Crystal record: RuCo2Si6 (Immm)

The starting structure is that of CoSi2 (Fm-3m), with 1/3 of the Co replaced by Ru in one ordered arrangement.

Structure relaxed by PBEsol in the program VASP.

Computing times, on virtual CPUs of a shared server
Method | k-points | One run
PBEsol (VASP) | 8×8×8 | 2.4 min on 2 CPUs
LAK (VASP) | 8×8×8 | 7.1 min on 4 CPUs
One run is the wall time to compute the 9-atom cell from scratch, at fixed geometry with those k-points, plus any analysis of its bands, orbitals and charges, which differs between methods.

A machine-learned potential finds that this structure, once disturbed, distorts and gains at least 45 meV per atom. The density of states is a broadened average over interpolated bands, and can be 20% or more from the value at the Fermi level itself. The properties listed below are for a state with no moment on Co.

The crystal is orthorhombic (Immm). Its primitive cell in POSCAR format:
RuCo2Si6
1.0
-3.7703 0 0
0 5.5799 0
1.8852 -2.7899 -5.6667
Si Co Ru
6 2 1
Direct
0.3283 0.0663 0.6567
0.3283 0.5904 0.6567
0.6717 0.4096 0.3433
0.6717 0.9337 0.3433
0 0.7736 0
0 0.2264 0
0.8293 0.8293 0.6587
0.1707 0.1707 0.3413
0.5 0.5 0

Property | PBEsol
Formation energy (eV/atom) | −0.489
Volume per atom (Å³) | 13.25
Density of states at E_F (states/eV per atom) | 0.44

It has no band gap in PBEsol, and the states at the Fermi level are mainly Co d and Si p. Local-orbital PBE in the program CP2K disagrees on the formation energy, giving −0.323 eV/atom. The machine-learned potential SevenNet-l3i5 has no result, as it relaxes the crystal to another structure.